Relaxed structures: WO2

In WO2, every W atom was replaced by Ti, Nb or Hf. Each began in the structure of WO2, and the atoms and the lattice relaxed within its symmetry.

HfO2 (P42/mnm), held on the lattice of WO2, relaxed in PBEsol:
{"group": "P4_2/mnm", "cell": {"a": 4.955, "c": 2.67}, "sites": [["Hf", "2a", 0, 0, 0], ["O", "4f", 0.2101, 0.7899, 0.5]]}
